Relaxed structures from a DFT study of ZnO (P63mc) with Cd on 2.78% of the Zn sites (1.2×10²¹ cm⁻³); periodic array of neutral dopants, at the undoped r2SCAN lattice

They can include metastable forms, forms that only their symmetry keeps from distorting, and reference structures, such as a clean host or a free molecule. Many lattices were held, and may come from another functional.

A doped cell (1 Cd, 36 O and 35 Zn atoms), relaxed in r2SCAN on the undoped crystal's lattice:
72
Lattice="9.7064 0 0 4.8532 8.406 0 0 0 10.4233" pbc="T T T"
Zn 6.458 1.892 0.005
Zn 9.721 1.894 0.008
Zn 4.869 4.643 0.008
Zn 11.31 4.645 0.004
Zn 6.5 7.471 0.004
Zn 9.677 7.471 0.008
Cd 12.945 7.471 0.009
O 3.235 1.867 1.973
O 6.474 1.866 1.983
O 9.703 1.865 1.985
O 4.853 4.673 1.985
O 8.088 4.67 1.967
O 11.324 4.672 1.983
O 6.467 7.47 1.982
O 9.709 7.471 1.986
O 12.942 7.471 2.181
Zn 1.62 0.935 2.602
Zn 4.851 0.936 2.602
Zn 3.234 3.733 2.603
Zn 6.476 3.738 2.599
Zn 9.702 3.739 2.599
Zn 8.088 6.534 2.6
Zn 8.087 0.963 2.662
Zn 4.879 6.523 2.66
Zn 11.298 6.522 2.66
O 1.625 0.937 4.576
O 4.848 0.938 4.577
O 8.089 0.945 4.633
O 3.236 3.728 4.577
O 6.477 3.737 4.573
O 9.704 3.738 4.572
O 4.865 6.531 4.632
O 8.089 6.534 4.573
O 11.314 6.531 4.632
Zn 3.236 1.867 5.224
Zn 6.457 1.875 5.211
Zn 9.722 1.876 5.207
Zn 4.854 4.651 5.207
Zn 8.09 4.67 5.209
Zn 11.325 4.653 5.211
Zn 6.486 7.481 5.209
Zn 9.693 7.481 5.208
Zn 12.943 7.471 5.221
O 3.237 1.867 7.2
O 6.454 1.874 7.179
O 9.727 1.876 7.176
O 4.852 4.647 7.176
O 8.09 4.669 7.184
O 11.328 4.651 7.179
O 6.488 7.484 7.178
O 9.693 7.484 7.178
O 12.945 7.471 7.216
Zn 1.618 0.934 7.824
Zn 4.854 0.934 7.827
Zn 8.092 0.961 7.767
Zn 3.237 3.735 7.824
Zn 6.473 3.736 7.818
Zn 9.707 3.736 7.817
Zn 4.88 6.521 7.767
Zn 8.091 6.536 7.816
Zn 11.302 6.526 7.769
O 8.091 1.096 9.726
O 4.996 6.453 9.726
O 11.184 6.457 9.728
O 1.616 0.933 9.805
O 4.855 0.932 9.807
O 3.236 3.737 9.805
O 6.477 3.738 9.789
O 9.701 3.739 9.789
O 8.09 6.532 9.788
Zn 3.235 1.867 10.42
Zn 8.089 4.67 10.408
